Relaxed structures: Mn2OS

Biaxial strain was applied to Mn2OS in the (100) plane. Positive strain is tensile. Indices refer to the conventional cell of the ordered crystal (P21/m). The atoms and the rest of the lattice relaxed, so that the only stress is the imposed one.

Mn2OS (P21/m), -0.8% biaxial strain in the (100) plane, spin-polarized, relaxed in PBEsol (VASP):
{"group": "P2_1/m", "cell": {"a": 5.689, "b": 3.233, "c": 6.248, "beta": 114.63}, "sites": [["Mn", "2e", 0.2614, 0.75, 0.5099], ["Mn", "2e", 0.3346, 0.75, 0.1118], ["O", "2e", 0.3384, 0.25, 0.3147], ["S", "2e", 0.1928, 0.25, 0.7832]]}

Mn2OS (P21/m), -1.6% biaxial strain in the (100) plane, spin-polarized, relaxed in PBEsol (VASP):
{"group": "P2_1/m", "cell": {"a": 5.699, "b": 3.207, "c": 6.197, "beta": 113.95}, "sites": [["Mn", "2e", 0.2607, 0.75, 0.5101], ["Mn", "2e", 0.3374, 0.75, 0.1113], ["O", "2e", 0.3402, 0.25, 0.3161], ["S", "2e", 0.1903, 0.25, 0.7832]]}

Mn2OS (P21/m), -2.4% biaxial strain in the (100) plane, spin-polarized, relaxed in PBEsol (VASP):
{"group": "P2_1/m", "cell": {"a": 5.711, "b": 3.181, "c": 6.147, "beta": 113.32}, "sites": [["Mn", "2e", 0.2601, 0.75, 0.51], ["Mn", "2e", 0.3395, 0.75, 0.11], ["O", "2e", 0.3423, 0.25, 0.3171], ["S", "2e", 0.1875, 0.25, 0.783]]}

Mn2OS (P21/m), -2.4% biaxial strain in the (100) plane, other dimensions held, spin-polarized, relaxed in PBEsol (VASP):
{"group": "P2_1/m", "cell": {"a": 5.655, "b": 3.181, "c": 6.147, "beta": 114.8}, "sites": [["Mn", "2e", 0.2586, 0.75, 0.5089], ["Mn", "2e", 0.3381, 0.75, 0.1108], ["O", "2e", 0.3375, 0.25, 0.3152], ["S", "2e", 0.1902, 0.25, 0.7834]]}
